Relaxed structures: Y5Sb3

A uniaxial stress strained Y5Sb3 along [1-100]. Positive strain is tensile. The atoms and the rest of the lattice relaxed, so that the only stress is the imposed one.

Y5Sb3 (P63/mcm), relaxed in PBEsol (VASP):
{"group": "P6_3/mcm", "cell": {"a": 8.878, "c": 6.234}, "sites": [["Sb", "6g", 0, 0.389, 0.75], ["Y", "4d", "1/3", "2/3", 0], ["Y", "6g", 0, 0.2478, 0.25]]}

Y5Sb3 (P63/mcm), -1% uniaxial strain along [1-100], relaxed in PBEsol (VASP):
{"group": "Cmcm", "cell": {"a": 15.223, "b": 8.911, "c": 6.245}, "sites": [["Sb", "4c", 0, 0.3885, 0.25], ["Sb", "8g", 0.1949, 0.1951, 0.75], ["Y", "4c", 0, 0.2498, 0.75], ["Y", "8e", 0.167, 0.5, 0], ["Y", "8g", 0.1235, 0.1226, 0.25]]}

Y5Sb3 (P63/mcm), +1% uniaxial strain along [1-100], relaxed in PBEsol (VASP):
{"group": "Cmcm", "cell": {"a": 15.531, "b": 8.846, "c": 6.222}, "sites": [["Sb", "4c", 0, 0.3895, 0.75], ["Sb", "8g", 0.1942, 0.1939, 0.25], ["Y", "4c", 0, 0.2459, 0.25], ["Y", "8e", 0.1664, 0.5, 0], ["Y", "8g", 0.1243, 0.1252, 0.75]]}

Y5Sb3 (P63/mcm), +2% uniaxial strain along [1-100], relaxed in PBEsol (VASP):
{"group": "Cmcm", "cell": {"a": 15.685, "b": 8.816, "c": 6.212}, "sites": [["Sb", "4c", 0, 0.3899, 0.75], ["Sb", "8g", 0.1938, 0.1934, 0.25], ["Y", "4c", 0, 0.2441, 0.25], ["Y", "8e", 0.1661, 0.5, 0], ["Y", "8g", 0.1248, 0.1264, 0.75]]}

Y5Sb3 (P63/mcm), +2% uniaxial strain along [1-100], other dimensions held, relaxed in PBEsol (VASP):
{"group": "Cmcm", "cell": {"a": 15.685, "b": 8.878, "c": 6.233}, "sites": [["Sb", "4c", 0, 0.3892, 0.75], ["Sb", "8g", 0.1938, 0.1935, 0.25], ["Y", "4c", 0, 0.2456, 0.25], ["Y", "8e", 0.1663, 0.5, 0], ["Y", "8g", 0.1248, 0.126, 0.75]]}
